Relaxed structures: PbO2

In PbO2, a fraction x of the Pb atoms was replaced by Sn. Every composition used one cell of 9 atoms with 3 of these sites, and the atoms and the lattice relaxed.

SnPb2O6 (C2/m), relaxed in r2SCAN (our DFT code):
{"group": "C2/m", "cell": {"a": 15.454, "b": 3.314, "c": 4.933, "beta": 94.2}, "sites": [["O", "4i", 0.0614, 0.5, 0.8374], ["O", "4i", 0.0907, 0, 0.3225], ["O", "4i", 0.2292, 0, 0.7205], ["Pb", "4i", 0.1561, 0.5, 0.5354], ["Sn", "2a", 0, 0, 0]]}

SnPb2O6 (C2/m), relaxed in PBEsol (our DFT code):
{"group": "C2/m", "cell": {"a": 15.458, "b": 3.321, "c": 4.959, "beta": 93.92}, "sites": [["O", "4i", 0.0618, 0.5, 0.8386], ["O", "4i", 0.0903, 0, 0.3227], ["O", "4i", 0.2286, 0, 0.7207], ["Pb", "4i", 0.1559, 0.5, 0.5329], ["Sn", "2a", 0, 0, 0]]}

SnPb2O6 (C2/m), relaxed in N12 (VASP):
{"group": "C2/m", "cell": {"a": 15.431, "b": 3.311, "c": 4.973, "beta": 93.85}, "sites": [["O", "4i", 0.0608, 0.5, 0.8368], ["O", "4i", 0.0904, 0, 0.3195], ["O", "4i", 0.2277, 0, 0.7144], ["Pb", "4i", 0.155, 0.5, 0.5324], ["Sn", "2a", 0, 0, 0]]}

SnPb2O6 (C2/m), relaxed in HSE06 (our DFT code):
{"group": "C2/m", "cell": {"a": 15.377, "b": 3.289, "c": 4.963, "beta": 93.85}, "sites": [["O", "4i", 0.0612, 0.5, 0.8347], ["O", "4i", 0.091, 0, 0.3198], ["O", "4i", 0.2275, 0, 0.7124], ["Pb", "4i", 0.1554, 0.5, 0.5321], ["Sn", "2a", 0, 0, 0]]}

SnPb2O6 (C2/m), relaxed in WC (SIESTA):
{"group": "C2/m", "cell": {"a": 15.549, "b": 3.388, "c": 4.825, "beta": 98.67}, "sites": [["O", "4i", 0.0724, 0.5, 0.894], ["O", "4i", 0.0807, 0, 0.3835], ["O", "4i", 0.2437, 0, 0.7433], ["Pb", "4i", 0.1598, 0.5, 0.5725], ["Sn", "2a", 0, 0, 0]]}

Sn2PbO6 (Cm), relaxed in PBEsol (our DFT code):
{"group": "Cm", "cell": {"a": 15.217, "b": 3.259, "c": 4.905, "beta": 93.14}, "sites": [["O", "2a", 0.0648, 0.5, 0.8236], ["O", "2a", 0.0953, 0, 0.3241], ["O", "2a", 0.2216, 0, 0.7142], ["O", "2a", 0.2668, 0.5, 0.2843], ["O", "2a", 0.4092, 0.5, 0.6837], ["O", "2a", 0.4402, 0, 0.1666], ["Pb", "2a", 0.3424, 0, 0.4732], ["Sn", "2a", 0.0037, 0, 0.001], ["Sn", "2a", 0.156, 0.5, 0.5293]]}

Sn2PbO6 (Cm), relaxed in N12 (VASP):
{"group": "Cm", "cell": {"a": 15.175, "b": 3.249, "c": 4.902, "beta": 93.09}, "sites": [["O", "2a", 0.0644, 0.5, 0.8224], ["O", "2a", 0.0952, 0, 0.3231], ["O", "2a", 0.2209, 0, 0.7086], ["O", "2a", 0.2673, 0.5, 0.2892], ["O", "2a", 0.4089, 0.5, 0.6864], ["O", "2a", 0.441, 0, 0.1678], ["Pb", "2a", 0.343, 0, 0.4733], ["Sn", "2a", 0.0038, 0, 0.0006], ["Sn", "2a", 0.1555, 0.5, 0.5286]]}

Sn2PbO6 (Cm), relaxed in HSE06 (our DFT code):
{"group": "Cm", "cell": {"a": 15.138, "b": 3.235, "c": 4.902, "beta": 93.08}, "sites": [["O", "2a", 0.0643, 0.5, 0.8216], ["O", "2a", 0.0953, 0, 0.322], ["O", "2a", 0.2214, 0, 0.7079], ["O", "2a", 0.2679, 0.5, 0.291], ["O", "2a", 0.4084, 0.5, 0.6855], ["O", "2a", 0.4404, 0, 0.1691], ["Pb", "2a", 0.3428, 0, 0.4738], ["Sn", "2a", 0.0035, 0, 0.0006], ["Sn", "2a", 0.1558, 0.5, 0.5285]]}

Sn2PbO6 (Cm), relaxed in WC (SIESTA):
{"group": "Cm", "cell": {"a": 15.231, "b": 3.314, "c": 4.877, "beta": 96.42}, "sites": [["O", "2a", 0.073, 0.5, 0.8659], ["O", "2a", 0.0887, 0, 0.3639], ["O", "2a", 0.2313, 0, 0.7344], ["O", "2a", 0.2562, 0.5, 0.2765], ["O", "2a", 0.4214, 0.5, 0.6289], ["O", "2a", 0.4287, 0, 0.1176], ["Pb", "2a", 0.3405, 0, 0.4506], ["Sn", "2a", 0.0027, 0, 0.0033], ["Sn", "2a", 0.1575, 0.5, 0.559]]}

SnO2 (C2/m), relaxed in N12 (VASP):
{"group": "C2/m", "cell": {"a": 14.849, "b": 3.193, "c": 4.852, "beta": 92.97}, "sites": [["O", "4i", 0.0638, 0.5, 0.8237], ["O", "4i", 0.0948, 0, 0.3229], ["O", "4i", 0.227, 0, 0.7056], ["Sn", "2a", 0, 0, 0], ["Sn", "4i", 0.1573, 0.5, 0.5277]]}

SnO2 (C2/m), relaxed in WC (SIESTA):
{"group": "C2/m", "cell": {"a": 14.949, "b": 3.255, "c": 4.881, "beta": 94.76}, "sites": [["O", "4i", 0.0703, 0.5, 0.8514], ["O", "4i", 0.0895, 0, 0.3503], ["O", "4i", 0.2331, 0, 0.7192], ["Sn", "2a", 0, 0, 0], ["Sn", "4i", 0.1586, 0.5, 0.5423]]}
